Relaxed structures: Sn5C4Ge

Hydrostatic pressure was applied to Sn5C4Ge. The atoms and the lattice relaxed at each pressure.

Sn5C4Ge (R3m), at 15 GPa, relaxed in PBEsol (VASP):
{"group": "R3m", "cell": {"a": 3.484, "c": 45.704}, "sites": [["C", "3a", 0, 0, 0.2078], ["C", "3a", 0, 0, 0.3923], ["C", "3a", 0, 0, 0.6027], ["C", "3a", 0, 0, 0.9975], ["Ge", "3a", 0, 0, 0.8044], ["Sn", "3a", 0, 0, 0.0439], ["Sn", "3a", 0, 0, 0.2544], ["Sn", "3a", 0, 0, 0.4385], ["Sn", "3a", 0, 0, 0.6491], ["Sn", "3a", 0, 0, 0.8595]]}

Sn5C4Ge (R3m), at 20 GPa, relaxed in PBEsol (VASP):
{"group": "R3m", "cell": {"a": 3.441, "c": 45.521}, "sites": [["C", "3a", 0, 0, 0.0025], ["C", "3a", 0, 0, 0.3972], ["C", "3a", 0, 0, 0.6078], ["C", "3a", 0, 0, 0.792], ["Ge", "3a", 0, 0, 0.1952], ["Sn", "3a", 0, 0, 0.1405], ["Sn", "3a", 0, 0, 0.3511], ["Sn", "3a", 0, 0, 0.5618], ["Sn", "3a", 0, 0, 0.7457], ["Sn", "3a", 0, 0, 0.9564]]}
